Relaxed structures: CdHgTe2

In CdHgTe2, one Hg atom in 9 was replaced by Li, In or Sb. All runs used one cell of 36 atoms, in which the atoms and the lattice relaxed.

Li substituting for Hg in CdHgTe2 (P3121), 1 in 9, relaxed in r2SCAN:
36
Lattice="0.0192 7.9506 0.0398 6.8566 -3.9586 -0.0797 0.1798 -0.1038 -20.9012" pbc="T T T"
Te 6.966 -0.25 -19.253
Te 2.318 -0.21 -19.182
Te 4.614 3.736 -19.186
Cd 6.011 -2.373 -17.579
Cd 3.796 1.518 -17.495
Cd 1.454 5.468 -17.476
Te 3.692 -1.999 -15.83
Te 1.429 1.976 -15.794
Te 6.012 2.019 -15.776
Hg 1.648 -0.023 -13.994
Hg 6.248 -0.015 -14.025
Hg 3.976 3.939 -14.01
Te 6.032 -1.995 -12.202
Te 3.75 1.984 -12.157
Te 1.476 5.953 -12.117
Cd 3.813 -1.521 -10.49
Cd 1.531 2.444 -10.451
Cd 6.109 2.456 -10.49
Te 2.293 0.164 -8.779
Te 6.88 0.177 -8.824
Te 4.598 4.151 -8.784
Hg 6.192 -2.647 -6.987
Hg 3.899 1.341 -6.956
Hg 1.603 5.309 -6.891
Te 3.459 -1.864 -5.151
Te 5.779 2.153 -5.205
Te 1.177 2.122 -5.108
Cd 6.453 -0.016 -3.486
Cd 1.976 -0.043 -3.402
Cd 4.188 3.89 -3.425
Te 5.696 -2.16 -1.799
Te 3.336 1.845 -1.728
Te 1.108 5.76 -1.715
Hg 3.776 -1.377 -0.04
Li 1.205 2.087 0
Hg 5.915 2.327 -0.04

Li substituting for Hg in CdHgTe2 (P3121), 1 in 9, relaxed in PBEsol:
36
Lattice="0.0144 7.8161 0.0234 6.7473 -3.8955 -0.0468 0.1068 -0.0617 -20.3222" pbc="T T T"
Te 2.166 -0.09 -18.653
Te 6.742 -0.141 -18.698
Te 4.418 3.789 -18.657
Cd 5.865 -2.278 -17.049
Cd 3.708 1.544 -17.005
Cd 1.396 5.466 -16.999
Te 3.57 -1.856 -15.319
Te 1.345 2.047 -15.32
Te 5.857 2.085 -15.284
Hg 1.659 -0.023 -13.593
Hg 6.214 -0.033 -13.63
Hg 3.956 3.872 -13.602
Te 5.85 -2.07 -11.871
Te 3.599 1.834 -11.839
Te 1.362 5.741 -11.813
Cd 3.671 -1.557 -10.184
Cd 1.42 2.336 -10.161
Cd 5.922 2.342 -10.184
Te 2.136 0.074 -8.498
Te 6.643 0.077 -8.53
Te 4.398 3.989 -8.509
Hg 6.005 -2.532 -6.776
Hg 3.719 1.408 -6.739
Hg 1.482 5.301 -6.72
Te 5.731 2.157 -5.085
Te 3.462 -1.794 -5.05
Te 1.207 2.127 -5.002
Cd 6.338 0.026 -3.364
Cd 1.949 -0.017 -3.32
Cd 4.142 3.88 -3.324
Te 5.693 -2.126 -1.716
Te 3.361 1.811 -1.671
Te 1.179 5.659 -1.666
Hg 3.7 -1.382 -0.023
Li 1.247 2.16 0
Hg 5.827 2.302 -0.023

Li substituting for Hg in CdHgTe2 (P3121), 1 in 9, relaxed in r2SCAN+D3(BJ):
36
Lattice="0.0211 7.8531 0.035 6.7693 -3.9083 -0.07 0.1568 -0.0905 -20.7418" pbc="T T T"
Te 6.844 -0.213 -19.099
Te 2.24 -0.161 -19.044
Te 4.507 3.732 -19.044
Cd 5.93 -2.34 -17.427
Cd 3.753 1.503 -17.359
Cd 1.439 5.428 -17.343
Te 3.635 -1.924 -15.678
Te 1.402 1.995 -15.654
Te 5.928 2.039 -15.634
Hg 1.64 -0.024 -13.876
Hg 6.187 -0.025 -13.918
Hg 3.936 3.89 -13.893
Te 5.934 -2.02 -12.115
Te 3.681 1.906 -12.075
Te 1.438 5.826 -12.037
Cd 3.745 -1.512 -10.406
Cd 1.492 2.403 -10.371
Cd 6.012 2.415 -10.406
Te 2.21 0.13 -8.696
Te 6.736 0.142 -8.737
Te 4.484 4.068 -8.705
Hg 6.085 -2.59 -6.936
Hg 3.811 1.347 -6.893
Hg 1.558 5.264 -6.848
Te 5.728 2.155 -5.178
Te 3.442 -1.813 -5.133
Te 1.183 2.121 -5.088
Cd 6.351 0.003 -3.453
Cd 1.934 -0.033 -3.385
Cd 4.138 3.87 -3.398
Te 5.667 -2.139 -1.768
Te 3.32 1.822 -1.713
Te 1.135 5.678 -1.697
Hg 3.724 -1.366 -0.035
Li 1.216 2.105 0
Hg 5.844 2.306 -0.035

In substituting for Hg in CdHgTe2 (P3121), 1 in 9, relaxed in r2SCAN:
36
Lattice="0.0469 7.9504 0.0431 6.8148 -3.9345 -0.0861 0.1924 -0.1111 -21.1915" pbc="T T T"
Te 4.552 3.694 -19.468
Te 2.297 -0.255 -19.438
Te 6.725 -0.186 -19.348
Cd 6 -2.526 -17.76
Cd 3.87 1.422 -17.71
Cd 1.486 5.353 -17.578
Te 3.709 -1.999 -16.057
Te 1.472 1.924 -16.044
Te 6.016 2.053 -15.944
Hg 6.223 0.048 -14.161
Hg 1.646 0.032 -14.13
Hg 4.004 4.012 -14.133
Te 6.028 -1.954 -12.377
Te 3.764 2.022 -12.315
Te 1.523 5.989 -12.272
Cd 3.815 -1.484 -10.639
Cd 1.561 2.481 -10.596
Cd 6.112 2.495 -10.639
Te 6.876 0.225 -8.963
Te 2.301 0.198 -8.901
Te 4.618 4.202 -8.92
Hg 6.211 -2.604 -7.148
Hg 3.937 1.368 -7.116
Hg 1.665 5.362 -7.058
Te 5.777 2.191 -5.334
Te 3.421 -1.833 -5.221
Te 1.123 2.126 -5.147
Cd 6.303 0.017 -3.568
Cd 4.086 3.852 -3.614
Cd 1.819 -0.112 -3.517
Te 3.484 1.686 -1.93
Te 5.638 -2.184 -1.84
Te 1.115 5.678 -1.724
Hg 3.721 -1.424 -0.043
In 1.325 2.295 0
Hg 5.998 2.52 -0.043

In substituting for Hg in CdHgTe2 (P3121), 1 in 9, relaxed in PBEsol:
36
Lattice="0.0475 7.7361 0.0254 6.6284 -3.8269 -0.0508 0.109 -0.0629 -20.7318" pbc="T T T"
Te 4.203 3.685 -19.071
Te 2.044 -0.107 -19.038
Te 6.325 -0.081 -18.871
Cd 5.786 -2.471 -17.337
Cd 3.75 1.374 -17.317
Cd 1.415 5.297 -17.257
Te 1.372 1.991 -15.656
Te 3.547 -1.81 -15.647
Te 5.813 2.158 -15.558
Hg 6.141 0.027 -13.908
Hg 1.576 0.027 -13.802
Hg 3.881 3.92 -13.806
Te 5.799 -1.99 -12.127
Te 3.587 1.842 -12.086
Te 1.418 5.7 -12.03
Cd 3.656 -1.447 -10.391
Cd 1.456 2.395 -10.366
Cd 5.865 2.378 -10.391
Te 2.114 0.138 -8.655
Te 6.539 0.138 -8.696
Te 4.337 4.015 -8.702
Hg 5.973 -2.512 -6.981
Hg 3.69 1.442 -6.874
Hg 1.563 5.258 -6.926
Te 5.7 2.223 -5.225
Te 3.396 -1.724 -5.135
Te 1.147 2.121 -5.076
Cd 6.052 0.045 -3.465
Cd 3.989 3.812 -3.475
Cd 1.705 -0.115 -3.445
Te 3.504 1.547 -1.912
Te 5.623 -2.173 -1.744
Te 1.199 5.419 -1.661
Hg 3.653 -1.326 -0.025
In 1.472 2.549 0
Hg 5.837 2.455 -0.025

In substituting for Hg in CdHgTe2 (P3121), 1 in 9, relaxed in r2SCAN+D3(BJ):
36
Lattice="0.0508 7.823 0.0378 6.6987 -3.8675 -0.0756 0.166 -0.0958 -21.0402" pbc="T T T"
Te 4.359 3.65 -19.352
Te 2.164 -0.186 -19.329
Te 6.509 -0.155 -19.177
Cd 5.893 -2.531 -17.625
Cd 3.818 1.359 -17.58
Cd 1.463 5.306 -17.493
Te 3.637 -1.912 -15.925
Te 1.439 1.939 -15.911
Te 5.917 2.091 -15.817
Hg 6.167 0.034 -14.094
Hg 1.62 0.031 -14.015
Hg 3.913 3.95 -14.031
Te 5.915 -1.963 -12.304
Te 3.687 1.934 -12.245
Te 1.492 5.836 -12.192
Cd 3.746 -1.439 -10.558
Cd 5.996 2.458 -10.558
Cd 1.522 2.444 -10.52
Te 6.696 0.197 -8.87
Te 2.207 0.178 -8.812
Te 4.474 4.115 -8.848
Hg 6.082 -2.545 -7.101
Hg 3.811 1.395 -7.022
Hg 1.631 5.268 -7.009
Te 5.717 2.206 -5.299
Te 3.39 -1.769 -5.191
Te 1.126 2.12 -5.129
Cd 1.727 -0.125 -3.49
Cd 6.133 0.023 -3.536
Cd 4.029 3.824 -3.547
Te 3.476 1.596 -1.938
Te 5.621 -2.182 -1.787
Te 1.147 5.504 -1.688
Hg 3.685 -1.353 -0.038
In 1.427 2.472 0
Hg 5.891 2.469 -0.038

Sb substituting for Hg in CdHgTe2 (P3121), 1 in 9, relaxed in r2SCAN:
36
Lattice="0.0827 7.9118 0.0976 6.7278 -3.8843 -0.1952 0.4369 -0.2522 -21.5643" pbc="T T T"
Te 2.431 -0.193 -19.973
Te 4.686 3.585 -19.917
Te 6.786 -0.268 -19.713
Cd 6.037 -2.655 -18.163
Cd 3.988 1.325 -18.087
Cd 1.563 4.708 -17.433
Te 3.764 -1.991 -16.462
Te 1.612 1.821 -16.382
Te 6.052 2.04 -16.26
Hg 6.11 0.091 -14.394
Hg 4.063 4.043 -14.381
Hg 1.829 0.034 -14.327
Te 6.092 -1.966 -12.652
Te 3.876 2.016 -12.561
Te 1.67 5.898 -12.452
Cd 3.901 -1.517 -10.88
Cd 6.23 2.518 -10.88
Cd 1.723 2.48 -10.782
Te 2.416 0.157 -9.107
Te 4.71 4.143 -9.113
Te 0.245 4.112 -9.003
Hg 6.279 -2.535 -7.433
Hg 4.188 1.201 -7.366
Hg 1.907 5.288 -7.183
Te 5.906 2.124 -5.499
Te 3.559 -1.873 -5.297
Te 1.208 2.054 -5.182
Cd 3.733 3.456 -4.132
Cd 6.318 -0.02 -3.672
Cd 1.847 -0.236 -3.597
Te 3.539 1.606 -2.047
Te 5.782 -2.128 -1.786
Te 1.199 5.599 -1.647
Hg 3.726 -1.315 -0.098
Hg 5.938 2.516 -0.098
Sb 1.448 2.508 0

Sb substituting for Hg in CdHgTe2 (P3121), 1 in 9, relaxed in PBEsol:
36
Lattice="0.0264 7.6393 0.0584 6.5763 -3.7968 -0.1168 0.2515 -0.1452 -20.9577" pbc="T T T"
Te 2.078 -0.173 -19.288
Te 4.245 3.526 -19.332
Te 6.324 -0.208 -19.118
Cd 5.867 -2.62 -17.514
Cd 3.727 1.26 -17.454
Cd 1.438 4.972 -17.289
Te 3.61 -1.756 -15.921
Te 1.453 2.038 -15.789
Te 5.818 2.146 -15.777
Hg 1.658 0.024 -13.953
Hg 6.066 0.063 -14.02
Hg 3.844 3.882 -13.971
Te 5.844 -2.035 -12.301
Te 3.663 1.782 -12.215
Te 1.501 5.581 -12.142
Cd 3.755 -1.381 -10.537
Cd 1.557 2.406 -10.479
Cd 5.941 2.407 -10.537
Te 6.54 0.121 -8.86
Te 2.143 0.101 -8.773
Te 4.334 3.946 -8.816
Hg 6.019 -2.494 -7.122
Hg 3.85 1.343 -7.054
Hg 1.692 5.125 -6.987
Te 5.777 2.17 -5.297
Te 3.502 -1.694 -5.153
Te 1.29 2.132 -5.169
Cd 3.838 3.586 -3.669
Cd 1.625 -0.17 -3.56
Cd 6.055 -0.084 -3.62
Te 3.486 1.431 -1.957
Te 5.639 -2.229 -1.787
Te 1.182 5.294 -1.626
Hg 3.582 -1.389 -0.058
Hg 5.739 2.347 -0.058
Sb 1.414 2.449 0

Sb substituting for Hg in CdHgTe2 (P3121), 1 in 9, relaxed in r2SCAN+D3(BJ):
36
Lattice="0.0361 7.7455 0.0791 6.6537 -3.8415 -0.1583 0.3491 -0.2016 -21.2923" pbc="T T T"
Te 2.253 -0.234 -19.649
Te 4.455 3.499 -19.647
Te 6.546 -0.282 -19.457
Cd 5.965 -2.682 -17.854
Cd 3.841 1.24 -17.768
Cd 1.499 4.87 -17.453
Te 3.702 -1.868 -16.227
Te 1.531 1.936 -16.102
Te 5.944 2.079 -16.062
Hg 1.748 0.026 -14.174
Hg 6.108 0.076 -14.24
Hg 3.929 3.947 -14.203
Te 5.984 -1.991 -12.501
Te 3.777 1.897 -12.406
Te 1.589 5.731 -12.313
Cd 3.849 -1.419 -10.725
Cd 6.091 2.464 -10.725
Cd 1.649 2.453 -10.646
Te 6.757 0.176 -9.045
Te 4.518 4.04 -8.979
Te 2.287 0.144 -8.949
Hg 6.151 -2.516 -7.277
Hg 4.014 1.285 -7.211
Hg 1.803 5.175 -7.089
Te 5.832 2.145 -5.389
Te 3.534 -1.771 -5.223
Te 1.26 2.093 -5.19
Cd 3.817 3.532 -3.839
Cd 6.156 -0.097 -3.683
Cd 1.698 -0.218 -3.597
Te 3.486 1.485 -1.993
Te 5.674 -2.209 -1.802
Te 1.152 5.406 -1.645
Hg 3.61 -1.43 -0.079
Hg 5.805 2.372 -0.079
Sb 1.396 2.417 0
